Computed properties of Y5ScRh3Pd3 (Imm2)

Y5ScRh3Pd3 was built from Sc2RhPd (Fm-3m) by replacing 83.3% of the Sc by Y in an ordered pattern.

Method
Structure relaxed by r2SCAN in a DFT program. Relaxed separately: the hybrid HSE06 and PBEsol.

Computing times, on virtual CPUs of a shared AMD EPYC server
Method | k-points | One run
r2SCAN | 9×9×9 | 3.2 min on 2 CPUs
PBEsol | 9×9×9 | 2.1 min on 2 CPUs
r2SCAN+D3(BJ) | 9×9×9 | 3.8 min on 2 CPUs
HSE06 | 9×9×9 | 3.2 min on 16 CPUs
One run is the wall time to compute the 12-atom cell from scratch, at fixed geometry with those k-points, plus any analysis of its bands, orbitals and charges, which differs between methods.

HSE06 tends to make a metal's bands too wide and its moments too large, so a GGA is often nearer to measurement. The density of states is a broadened average over interpolated bands, and can be 20% or more from the value at the Fermi level itself. The k-mesh alone changes the proportions of a cell here by 0.8%, so axial ratios and single lattice constants are uncertain by about that much.

Structure
data_Y5ScRh3Pd3
_symmetry_space_group_name_H-M 'Imm2'
_symmetry_Int_Tables_number 44
_cell_length_a 4.836
_cell_length_b 14.534
_cell_length_c 6.856
_cell_angle_alpha 90
_cell_angle_beta 90
_cell_angle_gamma 90
loop_
_atom_site_label
_atom_site_fract_x
_atom_site_fract_y
_atom_site_fract_z
Y1 0 0.1651 0.7495
Y2 0.5 0 0.2515
Sc1 0 0.5 0.2497
Y3 0 0.1669 0.25
Rh1 0 0 0.9896
Rh2 0 0.3382 0.0068
Pd1 0 0.3394 0.4925
Pd2 0 0 0.5115

Properties
Property | r2SCAN | HSE06 | PBEsol
Formation energy (eV/atom) | −0.903 | −1.028 | −0.837
Volume per atom (Å³) | 20.08 | 20.09 | 19.51
Bulk modulus (GPa) | 109 | n/a | 113
Density of states within 0.4 eV of E_F (states/eV per atom) | 0.51 | 0.45 | 0.55
Shear modulus (GPa) | 36 | n/a | 37

It has no band gap in r2SCAN. It has none in HSE06 either.

Stability
At 0 K, PBEsol finds no imaginary vibration at the zone centre. Its r2SCAN energy of mixing from Sc2RhPd and Y2RhPd in the Fm-3m structure is +14 meV/atom.